Relaxed structures: Ti8N5

In Ti8N5, every Ti atom was replaced by Zr or Mo. Each began in the structure of Ti8N5, and the atoms and the lattice relaxed within its symmetry.

Zr8N5 (P-4m2), relaxed in PBEsol (Quantum ESPRESSO):
{"group": "P-4m2", "cell": {"a": 4.529, "c": 9.251}, "sites": [["N", "1a", 0, 0, 0], ["N", "1b", 0.5, 0.5, 0], ["N", "1d", 0, 0, 0.5], ["N", "2g", 0, 0.5, 0.7521], ["Zr", "2e", 0, 0, 0.2553], ["Zr", "2f", 0.5, 0.5, 0.2414], ["Zr", "2g", 0, 0.5, 0.5144], ["Zr", "2g", 0, 0.5, 0.986]]}

Mo8N5 (P-4m2), unstable to distortion according to a learned potential, relaxed in PBEsol (Quantum ESPRESSO):
{"group": "P-4m2", "cell": {"a": 4.17, "c": 8.421}, "sites": [["Mo", "2e", 0, 0, 0.2555], ["Mo", "2f", 0.5, 0.5, 0.2597], ["Mo", "2g", 0, 0.5, 0.0323], ["Mo", "2g", 0, 0.5, 0.5184], ["N", "1a", 0, 0, 0], ["N", "1b", 0.5, 0.5, 0], ["N", "1d", 0, 0, 0.5], ["N", "2g", 0, 0.5, 0.7683]]}

Mo8N5 (P-4m2), held on the lattice of Ti8N5, relaxed in r2SCAN (VASP):
{"group": "P-4m2", "cell": {"a": 4.187, "c": 8.594}, "sites": [["Mo", "2e", 0, 0, 0.2556], ["Mo", "2f", 0.5, 0.5, 0.2602], ["Mo", "2g", 0, 0.5, 0.0361], ["Mo", "2g", 0, 0.5, 0.5232], ["N", "1a", 0, 0, 0], ["N", "1b", 0.5, 0.5, 0], ["N", "1d", 0, 0, 0.5], ["N", "2g", 0, 0.5, 0.7705]]}

Mo8N5 (P-4m2), held on the lattice of Ti8N5, relaxed in PBEsol (Quantum ESPRESSO):
{"group": "P-4m2", "cell": {"a": 4.156, "c": 8.514}, "sites": [["Mo", "2e", 0, 0, 0.2557], ["Mo", "2f", 0.5, 0.5, 0.2588], ["Mo", "2g", 0, 0.5, 0.033], ["Mo", "2g", 0, 0.5, 0.5215], ["N", "1a", 0, 0, 0], ["N", "1b", 0.5, 0.5, 0], ["N", "1d", 0, 0, 0.5], ["N", "2g", 0, 0.5, 0.7692]]}
